Relaxed structures: RhPd5

Films of RhPd5 with (101) faces were cut to different thicknesses. Each has the bulk's composition, and bare surfaces. Indices refer to the conventional cell of the ordered crystal (P4/mmm). On the cubic axes of the simpler crystal in which Rh and Pd aren't told apart, (101) is of the type {331}. The in-plane lattice was held at the bulk's, and all atoms relaxed.

The (101) surface of RhPd5 (P4/mmm), 5.3 Å film, relaxed in r2SCAN:
12
Lattice="11.9752 0 0 0 2.7526 0 0 0 17.4565" pbc="T T F"
Pd 7.391 0 6.46
Pd 1.431 1.376 6.709
Pd 5.27 1.376 7.373
Rh 11.362 0 7.554
Pd 9.154 1.376 7.962
Pd 3.125 0 8.286
Pd 6.957 0 9.171
Pd 0.929 1.376 9.495
Rh 10.696 0 9.902
Pd 4.812 1.376 10.084
Pd 8.651 1.376 10.748
Pd 2.691 0 10.997

The (101) surface of RhPd5 (P4/mmm), 5.3 Å film, relaxed in PBEsol:
12
Lattice="11.8926 0 0 0 2.7298 0 0 0 17.4565" pbc="T T F"
Pd 7.363 0 6.506
Pd 1.442 1.365 6.707
Pd 5.248 1.365 7.389
Rh 11.302 0 7.551
Pd 9.101 1.365 8
Pd 3.112 0 8.277
Pd 6.901 0 9.179
Pd 0.911 1.365 9.457
Rh 10.603 0 9.905
Pd 4.765 1.365 10.067
Pd 8.571 1.365 10.75
Pd 2.65 0 10.95

The (101) surface of RhPd5 (P4/mmm), 8.0 Å film, relaxed in r2SCAN:
18
Lattice="11.9752 0 0 0 2.7526 0 0 0 20.1134" pbc="T T F"
Pd 7.519 0 6.564
Pd 1.418 1.376 6.562
Pd 5.299 1.376 7.359
Rh 11.347 0 7.518
Pd 3.125 0 8.2
Pd 9.21 1.376 8.194
Pd 6.945 0 9.162
Pd 0.935 1.376 9.238
Rh 10.713 0 10.057
Pd 4.726 1.376 10.057
Pd 8.517 1.376 10.876
Pd 2.506 0 10.951
Pd 6.326 0 11.913
Pd 0.241 1.376 11.919
Rh 10.08 0 12.596
Pd 4.152 1.376 12.754
Pd 1.933 0 13.549
Pd 8.034 1.376 13.552

The (101) surface of RhPd5 (P4/mmm), 8.0 Å film, relaxed in PBEsol:
18
Lattice="11.8926 0 0 0 2.7298 0 0 0 20.1134" pbc="T T F"
Pd 7.47 0 6.593
Pd 1.43 1.365 6.591
Pd 5.276 1.365 7.382
Rh 11.275 0 7.526
Pd 3.117 0 8.219
Pd 9.143 1.365 8.212
Pd 6.894 0 9.174
Pd 0.929 1.365 9.238
Rh 10.639 0 10.057
Pd 4.693 1.365 10.057
Pd 2.493 0 10.939
Pd 8.457 1.365 10.876
Pd 6.269 0 11.895
Pd 0.244 1.365 11.902
Rh 10.003 0 12.587
Pd 4.11 1.365 12.732
Pd 1.916 0 13.521
Pd 7.956 1.365 13.522

The (101) surface of RhPd5 (P4/mmm), 10.6 Å film, relaxed in r2SCAN:
24
Lattice="11.9752 0 0 0 2.7526 0 0 0 22.7703" pbc="T T F"
Pd 1.432 1.376 6.52
Pd 7.531 0 6.604
Pd 5.304 1.376 7.364
Rh 11.376 0 7.486
Pd 3.121 0 8.178
Pd 9.253 1.376 8.198
Pd 6.97 0 9.172
Pd 0.946 1.376 9.205
Pd 4.687 1.376 10.037
Rh 10.734 0 10.067
Pd 8.585 1.376 10.916
Pd 2.484 0 10.979
Pd 6.337 0 11.791
Pd 0.236 1.376 11.854
Rh 10.062 0 12.703
Pd 4.133 1.376 12.733
Pd 1.851 0 13.598
Pd 7.874 1.376 13.565
Pd 5.699 0 14.593
Pd 11.542 1.376 14.572
Rh 9.42 0 15.284
Pd 3.517 1.376 15.407
Pd 1.289 0 16.166
Pd 7.388 1.376 16.25

The (101) surface of RhPd5 (P4/mmm), 10.6 Å film, relaxed in PBEsol:
24
Lattice="11.8926 0 0 0 2.7298 0 0 0 22.7703" pbc="T T F"
Pd 7.48 0 6.635
Pd 1.436 1.365 6.568
Pd 5.278 1.365 7.391
Rh 11.291 0 7.51
Pd 3.111 0 8.206
Pd 9.175 1.365 8.228
Pd 6.915 0 9.189
Pd 0.939 1.365 9.22
Pd 4.662 1.365 10.044
Rh 10.652 0 10.076
Pd 8.512 1.365 10.925
Pd 2.479 0 10.975
Pd 6.28 0 11.795
Pd 0.247 1.365 11.846
Rh 10.001 0 12.694
Pd 4.098 1.365 12.726
Pd 1.845 0 13.581
Pd 7.82 1.365 13.551
Pd 11.478 1.365 14.542
Pd 5.648 0 14.564
Rh 9.362 0 15.26
Pd 3.481 1.365 15.379
Pd 1.28 0 16.135
Pd 7.323 1.365 16.202
